Crystal record: Cs2LaBiS4 (P2/m)

This crystal was derived from Cs2LaBiSe4 (P2/m) by replacing Se by S.

Method
We optimised the atoms and lattice with plane-wave r2SCAN in our DFT code, keeping the symmetry. We then ran the hybrid HSE06 (PySCF) on the result. For comparison we relaxed it with PBEsol (our DFT code) and the machine-learned potential PET-OMat-S.

Computing times, on virtual CPUs of a shared AMD EPYC server
Method | k-points | One run
r2SCAN (our DFT code) | 4×6×3 | 64 s on 1 CPU
PBEsol (our DFT code) | 4×6×3 | 28 s on 1 CPU
r2SCAN+D4 (our DFT code) | 4×6×3 | 25 s on 1 CPU
TPSSh (VASP) | 2×3×2 | not given
HSE06 (PySCF) | 2×3×2 | not given
PET-OMat-S | n/a | under 1 s on 1 CPU
One run is the wall time to compute the 8-atom cell from scratch, at fixed geometry with those k-points, plus any analysis of its bands, orbitals and charges, which differs between methods.

The HSE06 k-mesh misses a band edge, which was reached by a step of 0.12 eV along the r2SCAN bands. Spin-orbit coupling is left out of the properties listed below, though the crystal holds Bi. The formation energy's elemental references include the S8 molecule.

Properties
Property | r2SCAN | HSE06 | PBEsol | PET-OMat-S
Band gap (eV) | 2.21 | 2.53 | 1.87 | n/a
Formation energy (eV/atom) | −1.561 | n/a | −1.373 | −1.335
Volume per atom (Å³) | 31.80 | n/a | 30.56 | 32.14
Bulk modulus (GPa) | n/a | n/a | 41 | 36
Harmonic-mean electron mass (m_e) | 0.411 | n/a | 0.380 | n/a
Harmonic-mean hole mass (m_e) | 0.63 | n/a | 0.56 | n/a
Mean electronic permittivity | 5.49 | n/a | 6.18 | n/a
Shear modulus (GPa) | n/a | n/a | 22 | 21

In r2SCAN the gap is indirect; the valence edge is mainly S p.

Stability
At 0 K, r2SCAN finds a vibration that is very soft or unstable, though PBEsol finds no imaginary vibration at the zone centre.

Structure
Monoclinic, P2/m (No. 10), with a = 7.377 Å, b = 4.267 Å, c = 8.448 Å, β = 106.9°
S 2m (0.234, 0, 0.689), 2n (0.274, 1/2, 0.311)
Cs 1a (0, 0, 0), 1e (1/2, 1/2, 0)
La 1f (0, 1/2, 1/2)
Bi 1g (1/2, 0, 1/2)

Cs has 6 S at 3.50 to 3.54 Å; La has 6 S at 2.91 to 2.92 Å; Bi has 6 S at 2.87 to 2.89 Å.